C12H24As2Te2 (P-1)

C12H24As2Te2 was built from C12H24N2S2 (P-1) by replacing S by Te, then replacing N by As.

Method
Structure relaxed by r2SCAN+D3(BJ) in our DFT code. Relaxed separately: the machine-learned potential PET-OMAD-S+D3(BJ).

Computing times, on virtual CPUs of a shared AMD EPYC server
Method | k-points | One run
r2SCAN+D3(BJ) (our DFT code) | 8×6×3 | 3.4 min on 2 CPUs
r2SCAN+D3(BJ) (VASP) | 8×6×3 | not given
MS-PBEl (VASP) | 8×6×3 | not given
r2SCAN+D4 (VASP) | 8×6×3 | not given
PET-OMAD-S+D3(BJ) | n/a | under 1 s on 1 CPU
One run is the wall time to compute the 40-atom cell from scratch, at fixed geometry with those k-points, plus any analysis of its bands, orbitals and charges, which differs between methods.

An atom moved by 0.9 Å as the cell relaxed, so its bonds may not be those that it was built with. The cell's proportions changed by 47% as it relaxed. The formation energy's elemental references include diamond-cubic C.

Structure
The crystal is triclinic, P-1 (No. 2), with a = 4.658 Å, b = 6.871 Å, c = 13.594 Å, α = 83.5°, β = 87.9°, γ = 76.9°. Its sites are H 2i (0.385, 0.900, 0.0649), 2i (0.183, 0.329, 0.8327), 2i (0.209, 0.068, 0.8368), 2i (0.288, 0.860, 0.2473), 2i (0.305, 0.602, 0.2513), 2i (0.169, 0.344, 0.6468), 2i (0.657, 0.028, 0.3142), 2i (0.978, 0.064, 0.3677), 2i (0.285, 0.034, 0.5575), 2i (0.324, 0.511, 0.4261), 2i (0.099, 0.662, 0.5085), 2i (0.627, 0.245, 0.5624); C 2i (0.386, 0.518, 0.0333), 2i (0.055, 0.214, 0.8346), 2i (0.152, 0.748, 0.2530), 2i (0.010, 0.248, 0.6467), 2i (0.176, 0.036, 0.6300), 2i (0.208, 0.665, 0.4362); As 2i (0.150, 0.793, 0.0367); Te 2i (0.261, 0.288, 0.1253).

Properties
Formation energy (eV/atom): r2SCAN+D3(BJ) gives −0.043, PET-OMAD-S+D3(BJ) gives −0.008
Volume per atom (Å³): r2SCAN+D3(BJ) gives 10.53, PET-OMAD-S+D3(BJ) gives 10.11
Bulk modulus (GPa): PET-OMAD-S+D3(BJ) gives 11

It has no band gap in r2SCAN+D3(BJ).

Stability
At 0 K, PET-OMAD-S+D3(BJ) finds a vibration that is very soft or unstable.